Relaxed structures: Zn7Al

In Zn7Al, one Al atom in 4 was replaced by Si, Ge or Hg. All runs used one cell of 32 atoms, in which the atoms and the lattice relaxed.

Si substituting for Al in Zn7Al (Fm-3m), 1 in 4, relaxed in r2SCAN:
{"group": "Pm-3m", "cell": {"a": 7.754}, "sites": [["Al", "3d", 0, 0, 0.5], ["Si", "1b", 0.5, 0.5, 0.5], ["Zn", "1a", 0, 0, 0], ["Zn", "3c", 0, 0.5, 0.5], ["Zn", "12i", 0, 0.2502, 0.2502], ["Zn", "12j", 0.2507, 0.2507, 0.5]]}

Si substituting for Al in Zn7Al (Fm-3m), 1 in 4, relaxed in PBEsol:
{"group": "Pm-3m", "cell": {"a": 7.73}, "sites": [["Al", "3d", 0, 0, 0.5], ["Si", "1b", 0.5, 0.5, 0.5], ["Zn", "1a", 0, 0, 0], ["Zn", "3c", 0, 0.5, 0.5], ["Zn", "12i", 0, 0.2503, 0.2503], ["Zn", "12j", 0.2509, 0.2509, 0.5]]}

Si substituting for Al in Zn7Al (Fm-3m), 1 in 4, relaxed in r2SCAN+SOC:
{"group": "Pm-3m", "cell": {"a": 7.755}, "sites": [["Al", "3d", 0, 0, 0.5], ["Si", "1b", 0.5, 0.5, 0.5], ["Zn", "1a", 0, 0, 0], ["Zn", "3c", 0, 0.5, 0.5], ["Zn", "12i", 0, 0.2502, 0.2502], ["Zn", "12j", 0.2507, 0.2507, 0.5]]}

Si substituting for Al in Zn7Al (Fm-3m), 1 in 4, relaxed in HSE06:
{"group": "Pm-3m", "cell": {"a": 7.899}, "sites": [["Al", "3d", 0, 0, 0.5], ["Si", "1b", 0.5, 0.5, 0.5], ["Zn", "1a", 0, 0, 0], ["Zn", "3c", 0, 0.5, 0.5], ["Zn", "12i", 0, 0.2504, 0.2504], ["Zn", "12j", 0.2506, 0.2506, 0.5]]}

Ge substituting for Al in Zn7Al (Fm-3m), 1 in 4, relaxed in r2SCAN:
{"group": "Pm-3m", "cell": {"a": 7.779}, "sites": [["Al", "3d", 0, 0, 0.5], ["Ge", "1b", 0.5, 0.5, 0.5], ["Zn", "1a", 0, 0, 0], ["Zn", "3c", 0, 0.5, 0.5], ["Zn", "12i", 0, 0.2496, 0.2496], ["Zn", "12j", 0.2473, 0.2473, 0.5]]}

Ge substituting for Al in Zn7Al (Fm-3m), 1 in 4, relaxed in PBEsol:
{"group": "Pm-3m", "cell": {"a": 7.754}, "sites": [["Al", "3d", 0, 0, 0.5], ["Ge", "1b", 0.5, 0.5, 0.5], ["Zn", "1a", 0, 0, 0], ["Zn", "3c", 0, 0.5, 0.5], ["Zn", "12i", 0, 0.2496, 0.2496], ["Zn", "12j", 0.2475, 0.2475, 0.5]]}

Ge substituting for Al in Zn7Al (Fm-3m), 1 in 4, relaxed in r2SCAN+SOC:
{"group": "Pm-3m", "cell": {"a": 7.778}, "sites": [["Al", "3d", 0, 0, 0.5], ["Ge", "1b", 0.5, 0.5, 0.5], ["Zn", "1a", 0, 0, 0], ["Zn", "3c", 0, 0.5, 0.5], ["Zn", "12i", 0, 0.2496, 0.2496], ["Zn", "12j", 0.2474, 0.2474, 0.5]]}

Ge substituting for Al in Zn7Al (Fm-3m), 1 in 4, relaxed in HSE06:
{"group": "Pm-3m", "cell": {"a": 7.922}, "sites": [["Al", "3d", 0, 0, 0.5], ["Ge", "1b", 0.5, 0.5, 0.5], ["Zn", "1a", 0, 0, 0], ["Zn", "3c", 0, 0.5, 0.5], ["Zn", "12i", 0, 0.2497, 0.2497], ["Zn", "12j", 0.2474, 0.2474, 0.5]]}

Hg substituting for Al in Zn7Al (Fm-3m), 1 in 4, relaxed in r2SCAN:
{"group": "Pm-3m", "cell": {"a": 7.796}, "sites": [["Al", "3d", 0, 0, 0.5], ["Hg", "1b", 0.5, 0.5, 0.5], ["Zn", "1a", 0, 0, 0], ["Zn", "3c", 0, 0.5, 0.5], ["Zn", "12i", 0, 0.2499, 0.2499], ["Zn", "12j", 0.245, 0.245, 0.5]]}

Hg substituting for Al in Zn7Al (Fm-3m), 1 in 4, relaxed in PBEsol:
{"group": "Pm-3m", "cell": {"a": 7.767}, "sites": [["Al", "3d", 0, 0, 0.5], ["Hg", "1b", 0.5, 0.5, 0.5], ["Zn", "1a", 0, 0, 0], ["Zn", "3c", 0, 0.5, 0.5], ["Zn", "12i", 0, 0.2498, 0.2498], ["Zn", "12j", 0.2455, 0.2455, 0.5]]}

Hg substituting for Al in Zn7Al (Fm-3m), 1 in 4, relaxed in r2SCAN+SOC:
{"group": "Pm-3m", "cell": {"a": 7.791}, "sites": [["Al", "3d", 0, 0, 0.5], ["Hg", "1b", 0.5, 0.5, 0.5], ["Zn", "1a", 0, 0, 0], ["Zn", "3c", 0, 0.5, 0.5], ["Zn", "12i", 0, 0.2496, 0.2496], ["Zn", "12j", 0.2452, 0.2452, 0.5]]}

Hg substituting for Al in Zn7Al (Fm-3m), 1 in 4, relaxed in HSE06:
{"group": "Pm-3m", "cell": {"a": 7.938}, "sites": [["Al", "3d", 0, 0, 0.5], ["Hg", "1b", 0.5, 0.5, 0.5], ["Zn", "1a", 0, 0, 0], ["Zn", "3c", 0, 0.5, 0.5], ["Zn", "12i", 0, 0.2499, 0.2499], ["Zn", "12j", 0.2453, 0.2453, 0.5]]}

Hg substituting for Al in Zn7Al (Fm-3m), 1 in 4, relaxed in HISS:
{"group": "Pm-3m", "cell": {"a": 7.893}, "sites": [["Al", "3d", 0, 0, 0.5], ["Hg", "1b", 0.5, 0.5, 0.5], ["Zn", "1a", 0, 0, 0], ["Zn", "3c", 0, 0.5, 0.5], ["Zn", "12i", 0, 0.2502, 0.2502], ["Zn", "12j", 0.2454, 0.2454, 0.5]]}
